Cubic Hf4Au4In3Ga from first principles

Hf4Au4In3Ga was modelled from HfAuIn (F-43m) by replacing 25% of the In by Ga in an ordered pattern.

Our DFT code relaxed the cell in HSE06, with our DFT code's soft PAW datasets, plane waves to 420 eV, Gaussian smearing of 0.02 eV. That geometry also served for mBJ (VASP). A copy was also relaxed with r2SCAN (our DFT code) and the machine-learned potential MACE-MPA-0.

Computing times, on virtual CPUs of a shared AMD EPYC server
Method | k-points | One run
HSE06 (our DFT code) | 4×4×4 | 72 s on 4 CPUs
r2SCAN (our DFT code) | 4×4×4 | 54 s on 1 CPU
mBJ (VASP) | 4×4×4 | not given
HSE12 (our DFT code) | 3×3×3 | 84 s on 2 CPUs
MACE-MPA-0 | n/a | under 1 s on 1 CPU
One run is the wall time to compute the 12-atom cell from scratch, at fixed geometry with those k-points, plus any analysis of its bands, orbitals and charges, which differs between methods. Semilocal runs correct the energies, forces and stresses of HSE12 (our DFT code) for a coarse k-mesh, and a single run's time leaves them out.

The crystal is cubic (P-43m). Its primitive cell in extended XYZ format, in Å:
12
Lattice="0 -6.3857 0 0 0 6.3857 -6.3857 0 0" pbc="T T T"
Ga -3.193 -3.193 3.193
In 0 -3.193 0
In 0 0 3.193
In -3.193 0 0
Hf 0 0 0
Hf -3.193 0 3.193
Hf -3.193 -3.193 0
Hf 0 -3.193 3.193
Au -1.627 -1.627 4.759
Au -4.759 -1.627 1.627
Au -4.759 -4.759 4.759
Au -1.627 -4.759 1.627

Property | Method and value
Band gap (eV) | HSE06 gives 0.63, r2SCAN gives 0.55, mBJ gives 0.50
Formation energy (eV/atom) | HSE06 gives −0.491, r2SCAN gives −0.519, MACE-MPA-0 gives −0.345
Volume per atom (Å³) | HSE06 gives 21.70, r2SCAN gives 21.64, MACE-MPA-0 gives 22.27
Bulk modulus (GPa) | MACE-MPA-0 gives 103
Harmonic-mean electron mass (m_e) | r2SCAN gives 0.374
Harmonic-mean hole mass (m_e) | r2SCAN gives 0.51

In HSE06 the gap is direct in this ordered cell. PBEsol in our DFT code disagrees on the bulk modulus, giving 129 GPa.

At 0 K, HSE06 finds no imaginary vibration at the zone centre. Its HSE06 energy of mixing from HfAuIn and HfAuGa in the F-43m structure is +8 meV/atom.